Relaxed structures: SiGe

Biaxial strain was applied to SiGe in the (0001) plane. Positive strain is tensile. The atoms and the rest of the lattice relaxed, so that the only stress is the imposed one.

SiGe (P63mc), relaxed in MS1 (VASP):
{"group": "P6_3mc", "cell": {"a": 3.904, "c": 6.433}, "sites": [["Ge", "2b", "1/3", "2/3", 0.9996], ["Si", "2b", "1/3", "2/3", 0.3746]]}

SiGe (P63mc), -2.4% biaxial strain in the (0001) plane, relaxed in r2SCAN (VASP):
{"group": "P6_3mc", "cell": {"a": 3.81, "c": 6.497}, "sites": [["Ge", "2b", "1/3", "2/3", 0.0022], ["Si", "2b", "1/3", "2/3", 0.372]]}

SiGe (P63mc), -2.4% biaxial strain in the (0001) plane, relaxed in MS1 (VASP):
{"group": "P6_3mc", "cell": {"a": 3.81, "c": 6.468}, "sites": [["Ge", "2b", "1/3", "2/3", 0.001], ["Si", "2b", "1/3", "2/3", 0.3732]]}

SiGe (P63mc), -1.2% biaxial strain in the (0001) plane, relaxed in r2SCAN (VASP):
{"group": "P6_3mc", "cell": {"a": 3.857, "c": 6.473}, "sites": [["Ge", "2b", "1/3", "2/3", 0.0011], ["Si", "2b", "1/3", "2/3", 0.3731]]}

SiGe (P63mc), -1.2% biaxial strain in the (0001) plane, relaxed in PBEsol (Quantum ESPRESSO):
{"group": "P6_3mc", "cell": {"a": 3.853, "c": 6.467}, "sites": [["Ge", "2b", "1/3", "2/3", 0.0012], ["Si", "2b", "1/3", "2/3", 0.373]]}

SiGe (P63mc), -1.2% biaxial strain in the (0001) plane, relaxed in MS1 (VASP):
{"group": "P6_3mc", "cell": {"a": 3.857, "c": 6.448}, "sites": [["Ge", "2b", "1/3", "2/3", 0.0001], ["Si", "2b", "1/3", "2/3", 0.3741]]}

SiGe (P63mc), +1.2% biaxial strain in the (0001) plane, relaxed in PBEsol (Quantum ESPRESSO):
{"group": "P6_3mc", "cell": {"a": 3.946, "c": 6.42}, "sites": [["Ge", "2b", "1/3", "2/3", 0.9991], ["Si", "2b", "1/3", "2/3", 0.3751]]}

SiGe (P63mc), +1.2% biaxial strain in the (0001) plane, relaxed in MS1 (VASP):
{"group": "P6_3mc", "cell": {"a": 3.951, "c": 6.421}, "sites": [["Ge", "2b", "1/3", "2/3", 0.9991], ["Si", "2b", "1/3", "2/3", 0.3751]]}

SiGe (P63mc), +2.4% biaxial strain in the (0001) plane, relaxed in PBEsol (Quantum ESPRESSO):
{"group": "P6_3mc", "cell": {"a": 3.993, "c": 6.398}, "sites": [["Ge", "2b", "1/3", "2/3", 0.9981], ["Si", "2b", "1/3", "2/3", 0.3761]]}

SiGe (P63mc), +2.4% biaxial strain in the (0001) plane, relaxed in MS1 (VASP):
{"group": "P6_3mc", "cell": {"a": 3.998, "c": 6.412}, "sites": [["Ge", "2b", "1/3", "2/3", 0.9985], ["Si", "2b", "1/3", "2/3", 0.3757]]}

SiGe (P63mc), +2.4% biaxial strain in the (0001) plane, other dimensions held, relaxed in r2SCAN (VASP):
{"group": "P6_3mc", "cell": {"a": 3.997, "c": 6.452}, "sites": [["Ge", "2b", "1/3", "2/3", 0.9987], ["Si", "2b", "1/3", "2/3", 0.3755]]}

SiGe (P63mc), +2.4% biaxial strain in the (0001) plane, other dimensions held, relaxed in PBEsol (Quantum ESPRESSO):
{"group": "P6_3mc", "cell": {"a": 3.993, "c": 6.442}, "sites": [["Ge", "2b", "1/3", "2/3", 0.9986], ["Si", "2b", "1/3", "2/3", 0.3756]]}

SiGe (P63mc), +2.4% biaxial strain in the (0001) plane, other dimensions held, relaxed in MS1 (VASP):
{"group": "P6_3mc", "cell": {"a": 3.998, "c": 6.434}, "sites": [["Ge", "2b", "1/3", "2/3", 0.9986], ["Si", "2b", "1/3", "2/3", 0.3756]]}
